Magnetic moments of LiNi2PbF9 (C2/c)

The starting structure is that of NaPbFe2F9 (C2/c), with Fe replaced by Ni, and Na replaced by Li.

Method
VASP relaxed the atoms and the lattice in PBE+U, with PBE PAW potentials (Li_sv, F, Ni_pv, Pb_d), a 520 eV cutoff, Gaussian smearing of 0.05 eV, U = 6.2 eV on Ni d and 4×4×3 k-points along the computed cell's own vectors. r2SCAN was run once at that geometry, with no U, from the same starting spins. The spins are collinear and spin–orbit coupling is left out, so no moment has an orbital part. An atom's moment is the part within a sphere round it, so the atoms' moments needn't add up to the cell's. In a test, such moments on V to Ni lay typically 0.2 to 0.4 μB from measured ordered moments. In a test, a search of spin orders like the one below ended with antiparallel spins for three in four known antiferromagnets, and with parallel ones for seven in eight ferromagnets.

Computing times, on virtual CPUs of a shared Intel Xeon server
Method | k-points | Work | Runs | Total CPU time
PBE+U (VASP) | 4×4×3 | 1 cell of 26 atoms, relaxed | 8 | 18 h
r2SCAN (VASP) | 4×4×3 | 1 cell of 26 atoms, fixed geometry | 1 | 4.8 h
A total includes any relaxation, mostly from another method's geometry, and further runs for band edges, spin states, other properties or references, whose cells and meshes can differ.

A machine-learned potential finds that the relaxed structure, once disturbed, distorts and gains about 20 meV per atom or more. The atoms moved far, or the cell changed much in shape, as it relaxed. So its bonds may not be those of the starting structure. The PBE+U formation energy is against the pure elements, each relaxed by the same method but with no U on Ni. It includes the fitted corrections of Wang et al. (2021) that the Materials Project uses: −0.462 eV for each F and −2.541 eV for each Ni. In a test on known compounds, such values lay typically 0.05 eV per atom from measured enthalpies, and over 0.18 in one case of ten. It doesn't show whether the crystal is stable against other compounds.

Structure
The crystal is monoclinic, C2/c (No. 15), with a = 6.459 Å, b = 13.510 Å, c = 7.430 Å, β = 90.2°. These and the sites are of the conventional cell, and the computed one has 26 atoms.

Element | Site | Position | Spin moment in PBE+U (μB) | Spin moment in r2SCAN (μB)
Li | 4c | 1/4, 1/4, 0 | 0.00 | 0.00
F | 8f | 0.0549, 0.1512, 0.4492 | −0.03 | 0.02
F | 4e | 0, 0.0310, 3/4 | 0.03 | 0.07
F | 8f | 0.2249, 0.3045, 0.2419 | 0.04 | 0.05
F | 8f | 0.0289, 0.6709, 0.0484 | −0.05 | −0.03
F | 8f | 0.3091, 0.0151, 0.0128 | 0.02 | 0.01
Ni | 4a | 0, 0, 0 | 1.83 | 1.75
Ni | 4d | 1/4, 3/4, 0 | 1.17 | 0.98
Pb | 4e | 0, 0.4319, 1/4 | 0.00 | −0.05

Results
Net spin moment of the 26-atom cell: PBE+U gives 6.00 μB, r2SCAN gives 5.75 μB
Formation energy: PBE+U gives −2.303 eV/atom
Volume: PBE+U gives 12.47 Å³ per atom

In PBE+U the state given has parallel spins, and a gap at the computed k-points. Its spins started with sizes of 3 μB on Ni. The crystal was first relaxed from a start with parallel spins, and two other patterns of signs were then tried at that geometry. The first state is the one given. The nearest other had antiparallel spins that don't cancel, with a net moment of 3.99 μB for this cell, and lay 7 meV per atom of Ni above it. So small a difference leaves the true order open. The relaxation kept the symmetry of the atoms and their starting spins. Any distortions of under 0.02 Å were then averaged out.